Relaxed structures: Si2CGe

Films of Si2CGe with (100) faces were cut to different thicknesses. Each has the bulk's composition, and bare surfaces. Indices refer to the conventional cell of the ordered crystal (Pmn21). The in-plane lattice was held at the bulk's, and all atoms relaxed.

Si2CGe (Pmn21), relaxed in PBEsol (GPAW):
{"group": "Pmn2_1", "cell": {"a": 3.261, "b": 6.46, "c": 5.567}, "sites": [["C", "2a", 0, 0.0583, 0.1196], ["Ge", "2a", 0, 0.3972, 0.6237], ["Si", "2a", 0, 0.0503, 0.47], ["Si", "2a", 0, 0.3471, 0.0367]]}

The (100) surface of Si2CGe (Pmn21), 4.9 Å film, relaxed in PBEsol (GPAW):
12
Lattice="6.4597 0 0 0 5.5668 0 0 0 16.2373" pbc="T T F"
Ge 2.731 3.337 5.888
Si 2.091 0.05 6.436
C 0.453 0.785 6.698
Si 0.559 2.594 6.788
Ge 3.719 0.755 8.119
Si 3.948 3.181 8.119
C 5.938 3.512 8.119
Si 6.062 5.463 8.119
Si 0.559 2.594 9.449
C 0.453 0.785 9.54
Si 2.091 0.05 9.801
Ge 2.731 3.337 10.349

The (100) surface of Si2CGe (Pmn21), 6.5 Å film, relaxed in PBEsol (GPAW):
16
Lattice="6.4597 0 0 0 5.5668 0 0 0 17.8559" pbc="T T F"
Ge 2.793 3.357 5.742
Si 2.256 5.519 6.544
C 0.676 0.79 6.907
Si 0.801 2.574 6.9
Si 4.126 3.106 7.873
C 6.041 3.496 8.028
Ge 3.86 0.76 8.087
Si 6.146 5.448 8.186
Si 0.314 2.664 9.67
C 0.418 0.712 9.828
Ge 2.6 3.543 9.769
Si 2.334 0.323 9.983
C 5.784 3.573 10.949
Si 5.659 5.358 10.956
Si 4.203 2.736 11.312
Ge 3.666 0.574 12.114

The (100) surface of Si2CGe (Pmn21), 8.1 Å film, relaxed in PBEsol (GPAW):
20
Lattice="6.4597 0 0 0 5.5668 0 0 0 19.4746" pbc="T T F"
Ge 2.679 3.35 5.716
Si 2.134 5.531 6.466
C 0.551 0.788 6.852
Si 0.72 2.564 6.947
Si 4.041 3.096 7.829
Ge 3.8 0.752 7.933
C 5.958 3.492 8.118
Si 6.042 5.443 8.15
Si 2.199 0.244 9.737
C 0.296 0.664 9.737
Si 0.223 2.638 9.737
Ge 2.605 3.483 9.737
Si 6.042 5.443 11.325
C 5.958 3.492 11.357
Ge 3.8 0.752 11.541
Si 4.041 3.096 11.646
Si 0.72 2.564 12.528
C 0.551 0.788 12.623
Si 2.134 5.531 13.009
Ge 2.679 3.35 13.758

The (100) surface of Si2CGe (Pmn21), 9.7 Å film, relaxed in PBEsol (GPAW):
24
Lattice="6.4597 0 0 0 5.5668 0 0 0 21.0932" pbc="T T F"
Ge 2.775 3.365 5.687
Si 2.236 5.539 6.474
C 0.665 0.792 6.919
Si 0.848 2.57 6.966
Si 4.179 3.099 7.76
Ge 3.924 0.765 7.895
C 6.067 3.492 8.115
Si 6.144 5.437 8.196
Si 2.294 0.206 9.638
Ge 2.673 3.45 9.61
Si 0.335 2.628 9.72
C 0.399 0.666 9.806
C 6.06 3.449 11.287
Si 6.124 5.411 11.373
Ge 3.786 0.666 11.483
Si 4.165 2.99 11.455
Si 0.316 2.653 12.897
C 0.393 0.709 12.978
Ge 2.535 3.549 13.198
Si 2.281 0.316 13.333
Si 5.612 5.354 14.127
C 5.795 3.575 14.174
Si 4.223 2.755 14.619
Ge 3.685 0.582 15.406
